Relaxed structures: TiNbAl6

In TiNbAl6, one Al atom in 18 (next to 8 Al, 1 Nb and 3 Ti) was replaced by Ga, Ge or In. All runs used one cell of 24 atoms, in which the atoms and the lattice relaxed.

TiNbAl6 (C2/m), relaxed in r2SCAN+D3(BJ):
{"group": "C2/m", "cell": {"a": 9.348, "b": 3.802, "c": 7.616, "beta": 114.09}, "sites": [["Al", "4i", 0.0013, 0.5, 0.7532], ["Al", "4i", 0.249, 0.5, 0.1246], ["Al", "4i", 0.2495, 0, 0.3744], ["Nb", "2c", 0, 0, 0.5], ["Ti", "2a", 0, 0, 0]]}

Ga substituting for Al (next to 8 Al, 1 Nb and 3 Ti) in TiNbAl6 (C2/m), 1 in 18, relaxed in r2SCAN:
24
Lattice="4.6997 -5.7298 0.0008 4.6997 5.7298 0.0008 -3.123 0 6.9862" pbc="T T T"
Ti 4.701 -1.912 0.001
Ti 4.701 1.912 0.001
Al 1.952 -1.904 0.867
Al 6.648 0 0.873
Al 1.952 1.904 0.867
Al 3.916 -3.822 1.724
Al 3.929 0 1.735
Al 3.916 3.822 1.724
Al 5.877 -1.914 2.615
Al 1.174 0 2.616
Al 5.877 1.914 2.615
Nb 3.137 -1.909 3.493
Nb 7.836 0 3.494
Nb 3.137 1.909 3.493
Al 0.397 -1.903 4.375
Al 5.103 0 4.371
Al 0.397 1.903 4.375
Al 2.348 -3.815 5.257
Al 2.375 0 5.265
Al 2.348 3.815 5.257
Al 4.324 -1.911 6.119
Ga -0.37 0 6.122
Al 4.324 1.911 6.119
Ti -3.121 0 6.984

Ga substituting for Al (next to 8 Al, 1 Nb and 3 Ti) in TiNbAl6 (C2/m), 1 in 18, relaxed in r2SCAN+D3(BJ):
24
Lattice="4.6722 -5.6975 0.0015 4.6722 5.6975 0.0015 -3.1037 0 6.9453" pbc="T T T"
Ti 4.673 -1.901 0.002
Ti 4.673 1.901 0.002
Al 1.942 -1.893 0.861
Al 6.61 0 0.868
Al 1.942 1.893 0.861
Al 3.895 -3.8 1.714
Al 3.907 0 1.724
Al 3.895 3.8 1.714
Al 5.843 -1.904 2.6
Al 1.168 0 2.6
Al 5.843 1.904 2.6
Nb 3.119 -1.898 3.474
Nb 7.791 0 3.475
Nb 3.119 1.898 3.474
Al 5.074 0 4.347
Al 0.395 -1.892 4.35
Al 0.395 1.892 4.35
Al 2.334 -3.793 5.228
Al 2.36 0 5.236
Al 2.334 3.793 5.228
Al 4.3 -1.9 6.085
Ga -0.367 0 6.087
Al 4.3 1.9 6.085
Ti -3.102 0 6.943

Ge substituting for Al (next to 8 Al, 1 Nb and 3 Ti) in TiNbAl6 (C2/m), 1 in 18, relaxed in r2SCAN:
24
Lattice="4.6871 -5.7358 -0.0029 4.6871 5.7358 -0.0029 -3.1201 0 6.9885" pbc="T T T"
Al 1.942 -1.915 0.871
Al 6.637 0 0.864
Al 1.942 1.915 0.871
Al 3.91 -3.83 1.716
Al 3.91 3.83 1.716
Al 3.957 0 1.77
Al 5.863 -1.913 2.605
Al 1.171 0 2.61
Al 5.863 1.913 2.605
Nb 3.125 -1.914 3.488
Nb -1.554 0 3.517
Nb 3.125 1.914 3.488
Al 0.39 -1.91 4.363
Al 5.092 0 4.376
Al 0.39 1.91 4.363
Al 2.29 -3.795 5.242
Al 2.29 3.795 5.242
Al 2.407 0 5.263
Al 4.304 -1.918 6.121
Ge -0.376 0 6.129
Al 4.304 1.918 6.121
Ti 1.554 -1.894 6.983
Ti -3.094 0 6.974
Ti 1.554 1.894 6.983

Ge substituting for Al (next to 8 Al, 1 Nb and 3 Ti) in TiNbAl6 (C2/m), 1 in 18, relaxed in PBEsol:
24
Lattice="4.6794 -5.7205 -0.0018 4.6794 5.7205 -0.0018 -3.1134 0 6.9722" pbc="T T T"
Al 1.938 -1.91 0.869
Al 6.625 0 0.864
Al 1.938 1.91 0.869
Al 3.904 -3.82 1.713
Al 3.904 3.82 1.713
Al 3.944 0 1.762
Al 5.853 -1.907 2.602
Al 1.168 0 2.605
Al 5.853 1.907 2.602
Nb 3.12 -1.909 3.481
Nb -1.55 0 3.51
Nb 3.12 1.909 3.481
Al 0.392 -1.906 4.353
Al 5.085 0 4.367
Al 0.392 1.906 4.353
Al 2.295 -3.785 5.235
Al 2.395 0 5.249
Al 2.295 3.785 5.235
Al 4.299 -1.912 6.108
Ge -0.375 0 6.113
Al 4.299 1.912 6.108
Ti 1.552 -1.888 6.967
Ti -3.086 0 6.958
Ti 1.552 1.888 6.967

Ge substituting for Al (next to 8 Al, 1 Nb and 3 Ti) in TiNbAl6 (C2/m), 1 in 18, relaxed in r2SCAN+D3(BJ):
24
Lattice="4.6595 -5.7021 -0.0038 4.6595 5.7021 -0.0038 -3.1031 0 6.9491" pbc="T T T"
Al 1.93 -1.903 0.865
Al 6.599 0 0.858
Al 1.93 1.903 0.865
Al 3.888 -3.807 1.704
Al 3.888 3.807 1.704
Al 3.933 0 1.757
Al 5.828 -1.902 2.588
Al 1.162 0 2.594
Al 5.828 1.902 2.588
Nb 3.106 -1.902 3.467
Nb -1.546 0 3.497
Nb 3.106 1.902 3.467
Al 0.387 -1.899 4.339
Al 0.387 1.899 4.339
Al 5.062 0 4.351
Al 2.276 -3.772 5.213
Al 2.389 0 5.233
Al 2.276 3.772 5.213
Al 4.277 -1.906 6.086
Ge -0.376 0 6.094
Al 4.277 1.906 6.086
Ti 1.544 -1.882 6.943
Ti -3.078 0 6.935
Ti 1.544 1.882 6.943

In substituting for Al (next to 8 Al, 1 Nb and 3 Ti) in TiNbAl6 (C2/m), 1 in 18, relaxed in r2SCAN:
24
Lattice="4.7305 -5.7628 0.0029 4.7305 5.7628 0.0029 -3.1403 0 7.0321" pbc="T T T"
Ti 4.752 -1.941 0.013
Ti 9.432 0 0.014
Ti 4.752 1.941 0.013
Al 1.942 -1.957 0.919
Al 6.7 0 0.87
Al 1.942 1.957 0.919
Al 3.937 -3.841 1.737
Al 3.937 3.841 1.737
Al 3.982 0 1.78
Al 5.916 -1.899 2.634
Al 1.19 0 2.635
Al 5.916 1.899 2.634
Nb 3.161 -1.923 3.519
Nb 7.879 0 3.49
Nb 3.161 1.923 3.519
Al 0.415 -1.948 4.355
Al 5.136 0 4.418
Al 0.415 1.948 4.355
Al 2.337 -3.83 5.277
Al 2.441 0 5.306
Al 2.337 3.83 5.277
Al 4.353 -1.943 6.161
In -0.369 0 6.17
Al 4.353 1.943 6.161

In substituting for Al (next to 8 Al, 1 Nb and 3 Ti) in TiNbAl6 (C2/m), 1 in 18, relaxed in PBEsol:
24
Lattice="4.7221 -5.7459 0.0049 4.7221 5.7459 0.0049 -3.1317 0 7.0139" pbc="T T T"
Ti 4.744 -1.935 0.014
Ti 9.416 0 0.019
Ti 4.744 1.935 0.014
Al 1.94 -1.95 0.916
Al 6.688 0 0.87
Al 1.94 1.95 0.916
Al 3.932 -3.829 1.734
Al 3.932 3.829 1.734
Al 3.971 0 1.774
Al 5.906 -1.893 2.631
Al 1.188 0 2.629
Al 5.906 1.893 2.631
Nb 3.157 -1.917 3.512
Nb 7.867 0 3.485
Nb 3.157 1.917 3.512
Al 0.417 -1.942 4.347
Al 0.417 1.942 4.347
Al 5.13 0 4.41
Al 2.34 -3.82 5.268
Al 2.43 0 5.291
Al 2.34 3.82 5.268
Al 4.349 -1.936 6.148
Al 4.349 1.936 6.148
In -0.366 0 6.155

In substituting for Al (next to 8 Al, 1 Nb and 3 Ti) in TiNbAl6 (C2/m), 1 in 18, relaxed in r2SCAN+D3(BJ):
24
Lattice="4.7028 -5.7307 0.0033 4.7028 5.7307 0.0033 -3.1213 0 6.9912" pbc="T T T"
Ti 4.724 -1.93 0.013
Ti 9.376 0 0.015
Ti 4.724 1.93 0.013
Al 1.932 -1.946 0.913
Al 6.661 0 0.864
Al 1.932 1.946 0.913
Al 3.915 -3.819 1.726
Al 3.915 3.819 1.726
Al 3.96 0 1.769
Al 5.882 -1.889 2.619
Al 1.183 0 2.619
Al 5.882 1.889 2.619
Nb 3.143 -1.912 3.499
Nb 7.833 0 3.471
Nb 3.143 1.912 3.499
Al 0.413 -1.937 4.331
Al 0.413 1.937 4.331
Al 5.106 0 4.394
Al 2.323 -3.809 5.248
Al 2.323 3.809 5.248
Al 2.425 0 5.276
Al 4.328 -1.932 6.127
In -0.367 0 6.136
Al 4.328 1.932 6.127
